Computed properties of K2FeCoSe4 (C2)

The starting structure is that of KFeSe2 (C2/c), with 1/2 of the Fe replaced by Co in one ordered arrangement.

Method
VASP relaxed the cell in PBE, with PBE PAW potentials (K_sv, Fe, Co, Se), a 450 eV cutoff, Gaussian smearing of 0.1 eV. A copy was also relaxed with the machine-learned potential MACE-MPA-0.

Computing times, on virtual CPUs of a shared server
Method | k-points | One run
PBE (VASP) | 7×7×8 | 3.2 min on 16 CPUs
MACE-MPA-0 | n/a | under 1 s on 1 CPU
One run is the wall time to compute the 8-atom cell from scratch, at fixed geometry with those k-points, plus any analysis of its bands, orbitals and charges, which differs between methods.

Bulk K2FeCoSe4 was computed with one antiparallel order, which can lower its symmetry. At its relaxed geometry under PBE, the parallel order ends about 215 meV per magnetic atom higher, and no other order was tried. The k-mesh alone can make changes of about 3% in the density of states, so its trend here is hardly resolved.

Structure
The crystal is monoclinic (C2). Its primitive cell in JSON:
{"lattice_angstrom": [[6.9207, 0.0007, 0.0019], [-3.0789, 6.198, 0.0019], [-1.1217, -1.8099, 5.1176]], "species": ["K", "K", "Fe", "Co", "Se", "Se", "Se", "Se"], "fractional": [[0.3622, 0.6378, 0.5], [0.6377, 0.3623, 0.0], [0.9986, 0.0014, 0.5], [0.0011, 0.9989, 0.0], [0.0849, 0.3093, 0.8517], [0.6907, 0.9151, 0.1483], [0.9161, 0.6914, 0.65], [0.3086, 0.0839, 0.35]]}

Properties
Property | Method and value
Formation energy (eV/atom) | PBE gives −0.667, MACE-MPA-0 gives −0.626
Spin moment per atom (μB) | PBE gives 0.13
Volume per atom (Å³) | PBE gives 27.45, MACE-MPA-0 gives 26.86
Bulk modulus (GPa) | MACE-MPA-0 gives 19

It has no band gap in PBE, and the states at the Fermi level are mainly Co d and Se p.

Stability
At 0 K, MACE-MPA-0 finds no imaginary vibration in a supercell of 64 atoms.